Relaxed structures: RuNi2AgAl4

In RuNi2AgAl4, every Ru atom was replaced by Co or Rh. Each began in the structure of RuNi2AgAl4, and the atoms and the lattice relaxed within its symmetry.

RuNi2AgAl4 (P4/mmm), relaxed in r2SCAN (our DFT code):
{"group": "P4/mmm", "cell": {"a": 4.194, "c": 5.986}, "sites": [["Ag", "1c", 0.5, 0.5, 0], ["Al", "4i", 0, 0.5, 0.2619], ["Ni", "1a", 0, 0, 0], ["Ni", "1d", 0.5, 0.5, 0.5], ["Ru", "1b", 0, 0, 0.5]]}

RuNi2AgAl4 (P4/mmm), relaxed in PBEsol (our DFT code):
{"group": "P4/mmm", "cell": {"a": 4.188, "c": 5.974}, "sites": [["Ag", "1c", 0.5, 0.5, 0], ["Al", "4i", 0, 0.5, 0.2617], ["Ni", "1a", 0, 0, 0], ["Ni", "1d", 0.5, 0.5, 0.5], ["Ru", "1b", 0, 0, 0.5]]}

RuNi2AgAl4 (P4/mmm), relaxed in rev-vdW-DF2 (VASP):
{"group": "P4/mmm", "cell": {"a": 4.212, "c": 6.011}, "sites": [["Ag", "1c", 0.5, 0.5, 0], ["Al", "4i", 0, 0.5, 0.2619], ["Ni", "1a", 0, 0, 0], ["Ni", "1d", 0.5, 0.5, 0.5], ["Ru", "1b", 0, 0, 0.5]]}

RuNi2AgAl4 (P4/mmm), relaxed in TM (VASP):
{"group": "P4/mmm", "cell": {"a": 4.182, "c": 5.973}, "sites": [["Ag", "1c", 0.5, 0.5, 0], ["Al", "4i", 0, 0.5, 0.261], ["Ni", "1a", 0, 0, 0], ["Ni", "1d", 0.5, 0.5, 0.5], ["Ru", "1b", 0, 0, 0.5]]}

RuNi2AgAl4 (P4/mmm), relaxed in SCAN (VASP):
{"group": "P4/mmm", "cell": {"a": 4.166, "c": 5.949}, "sites": [["Ag", "1c", 0.5, 0.5, 0], ["Al", "4i", 0, 0.5, 0.2602], ["Ni", "1a", 0, 0, 0], ["Ni", "1d", 0.5, 0.5, 0.5], ["Ru", "1b", 0, 0, 0.5]]}

RuNi2AgAl4 (P4/mmm), relaxed in HSE06 (our DFT code) (doubtful: the k-mesh, or the interpolation on it, may be too coarse):
{"group": "P4/mmm", "cell": {"a": 4.183, "c": 6.016}, "sites": [["Ag", "1c", 0.5, 0.5, 0], ["Al", "4i", 0, 0.5, 0.2628], ["Ni", "1a", 0, 0, 0], ["Ni", "1d", 0.5, 0.5, 0.5], ["Ru", "1b", 0, 0, 0.5]]}

RuNi2AgAl4 (P4/mmm), relaxed in HISS+SOC (our DFT code) (doubtful: the k-mesh, or the interpolation on it, may be too coarse):
{"group": "P4/mmm", "cell": {"a": 4.149, "c": 6.045}, "sites": [["Ag", "1c", 0.5, 0.5, 0], ["Al", "4i", 0, 0.5, 0.262], ["Ni", "1a", 0, 0, 0], ["Ni", "1d", 0.5, 0.5, 0.5], ["Ru", "1b", 0, 0, 0.5]]}

CoNi2AgAl4 (P4/mmm), relaxed in r2SCAN (our DFT code):
{"group": "P4/mmm", "cell": {"a": 4.084, "c": 6.082}, "sites": [["Ag", "1c", 0.5, 0.5, 0], ["Al", "4i", 0, 0.5, 0.2711], ["Co", "1b", 0, 0, 0.5], ["Ni", "1a", 0, 0, 0], ["Ni", "1d", 0.5, 0.5, 0.5]]}

CoNi2AgAl4 (P4/mmm), relaxed in PBEsol (our DFT code):
{"group": "P4/mmm", "cell": {"a": 4.083, "c": 6.059}, "sites": [["Ag", "1c", 0.5, 0.5, 0], ["Al", "4i", 0, 0.5, 0.2707], ["Co", "1b", 0, 0, 0.5], ["Ni", "1a", 0, 0, 0], ["Ni", "1d", 0.5, 0.5, 0.5]]}

CoNi2AgAl4 (P4/mmm), relaxed in rev-vdW-DF2 (VASP):
{"group": "P4/mmm", "cell": {"a": 4.103, "c": 6.106}, "sites": [["Ag", "1c", 0.5, 0.5, 0], ["Al", "4i", 0, 0.5, 0.2714], ["Co", "1b", 0, 0, 0.5], ["Ni", "1a", 0, 0, 0], ["Ni", "1d", 0.5, 0.5, 0.5]]}

CoNi2AgAl4 (P4/mmm), relaxed in SCAN (VASP):
{"group": "P4/mmm", "cell": {"a": 4.07, "c": 6.011}, "sites": [["Ag", "1c", 0.5, 0.5, 0], ["Al", "4i", 0, 0.5, 0.2688], ["Co", "1b", 0, 0, 0.5], ["Ni", "1a", 0, 0, 0], ["Ni", "1d", 0.5, 0.5, 0.5]]}

CoNi2AgAl4 (P4/mmm), relaxed in HISS+SOC (our DFT code) (doubtful: the k-mesh, or the interpolation on it, may be too coarse):
{"group": "P4/mmm", "cell": {"a": 4.0, "c": 6.289}, "sites": [["Ag", "1c", 0.5, 0.5, 0], ["Al", "4i", 0, 0.5, 0.2747], ["Co", "1b", 0, 0, 0.5], ["Ni", "1a", 0, 0, 0], ["Ni", "1d", 0.5, 0.5, 0.5]]}

RhNi2AgAl4 (P4/mmm), relaxed in r2SCAN (our DFT code):
{"group": "P4/mmm", "cell": {"a": 4.179, "c": 6.057}, "sites": [["Ag", "1c", 0.5, 0.5, 0], ["Al", "4i", 0, 0.5, 0.262], ["Ni", "1a", 0, 0, 0], ["Ni", "1d", 0.5, 0.5, 0.5], ["Rh", "1b", 0, 0, 0.5]]}

RhNi2AgAl4 (P4/mmm), relaxed in PBEsol (our DFT code):
{"group": "P4/mmm", "cell": {"a": 4.172, "c": 6.046}, "sites": [["Ag", "1c", 0.5, 0.5, 0], ["Al", "4i", 0, 0.5, 0.2616], ["Ni", "1a", 0, 0, 0], ["Ni", "1d", 0.5, 0.5, 0.5], ["Rh", "1b", 0, 0, 0.5]]}

RhNi2AgAl4 (P4/mmm), relaxed in rev-vdW-DF2 (VASP):
{"group": "P4/mmm", "cell": {"a": 4.196, "c": 6.088}, "sites": [["Ag", "1c", 0.5, 0.5, 0], ["Al", "4i", 0, 0.5, 0.2619], ["Ni", "1a", 0, 0, 0], ["Ni", "1d", 0.5, 0.5, 0.5], ["Rh", "1b", 0, 0, 0.5]]}

RhNi2AgAl4 (P4/mmm), relaxed in TM (VASP):
{"group": "P4/mmm", "cell": {"a": 4.168, "c": 6.039}, "sites": [["Ag", "1c", 0.5, 0.5, 0], ["Al", "4i", 0, 0.5, 0.2611], ["Ni", "1a", 0, 0, 0], ["Ni", "1d", 0.5, 0.5, 0.5], ["Rh", "1b", 0, 0, 0.5]]}

RhNi2AgAl4 (P4/mmm), relaxed in SCAN (VASP):
{"group": "P4/mmm", "cell": {"a": 4.162, "c": 5.982}, "sites": [["Ag", "1c", 0.5, 0.5, 0], ["Al", "4i", 0, 0.5, 0.2609], ["Ni", "1a", 0, 0, 0], ["Ni", "1d", 0.5, 0.5, 0.5], ["Rh", "1b", 0, 0, 0.5]]}

RhNi2AgAl4 (P4/mmm), relaxed in HSE06 (our DFT code) (doubtful: the k-mesh, or the interpolation on it, may be too coarse):
{"group": "P4/mmm", "cell": {"a": 4.217, "c": 5.961}, "sites": [["Ag", "1c", 0.5, 0.5, 0], ["Al", "4i", 0, 0.5, 0.2634], ["Ni", "1a", 0, 0, 0], ["Ni", "1d", 0.5, 0.5, 0.5], ["Rh", "1b", 0, 0, 0.5]]}

RhNi2AgAl4 (P4/mmm), relaxed in HISS+SOC (our DFT code) (doubtful: the k-mesh, or the interpolation on it, may be too coarse):
{"group": "P4/mmm", "cell": {"a": 4.202, "c": 5.944}, "sites": [["Ag", "1c", 0.5, 0.5, 0], ["Al", "4i", 0, 0.5, 0.2637], ["Ni", "1a", 0, 0, 0], ["Ni", "1d", 0.5, 0.5, 0.5], ["Rh", "1b", 0, 0, 0.5]]}
